Computed properties of Ba3Sr2Al9 (R3m)

Ba3Sr2Al9 was derived from Sr5Al9 (R-3m) by replacing 60% of the Sr by Ba in an ordered pattern.

Structure relaxed by PBE in the program GPAW. Also run on that structure: LAK (VASP). Relaxed separately: the machine-learned potential PET-MAD-S 1.6.

Computing times, on virtual CPUs of a shared server
Method | k-points | One run
PBE (GPAW) | 6×6×6 | 5 min on 8 CPUs
LAK (VASP) | 6×6×6 | not given
PET-MAD-S 1.6 | n/a | under 1 s on 1 CPU
One run is the wall time to compute the 14-atom cell from scratch, at fixed geometry with those k-points, plus any analysis of its bands, orbitals and charges, which differs between methods.

The density of states is a broadened average over interpolated bands, and can be 20% or more from the value at the Fermi level itself.

The crystal is trigonal (R3m). Its primitive cell in extended XYZ format, in Å:
14
Lattice="-5.9926 0 0 2.9963 5.1898 0 2.9963 1.7299 -12.2045" pbc="T T T"
Al -2.996 1.73 -12.186
Al 2.996 5.19 -4.459
Al -2.996 1.73 -7.749
Al -1.47 4.308 -2.378
Al 0 1.763 -2.378
Al 1.47 4.308 -2.378
Al -1.458 2.618 -9.823
Al 1.458 2.618 -9.823
Al 0 5.143 -9.823
Sr 0 3.46 -6.116
Sr -2.996 1.73 -0.62
Ba 2.996 5.19 -7.934
Ba -2.996 1.73 -4.286
Ba 2.996 5.19 -11.58

Property | PBE | PET-MAD-S 1.6 | LAK
Formation energy (eV/atom) | −0.230 | −0.276 | n/a
Volume per atom (Å³) | 27.11 | 26.97 | n/a
Bulk modulus (GPa) | n/a | 39 | n/a
Density of states within 0.4 eV of E_F (states/eV per atom) | 0.47 | n/a | 0.40

It has no band gap in PBE.

At 0 K, PET-MAD-S 1.6 finds no imaginary vibration in a supercell of 56 atoms. Its PBE energy of mixing from Sr5Al9 and Ba5Al9 in the R-3m structure is +10 meV/atom.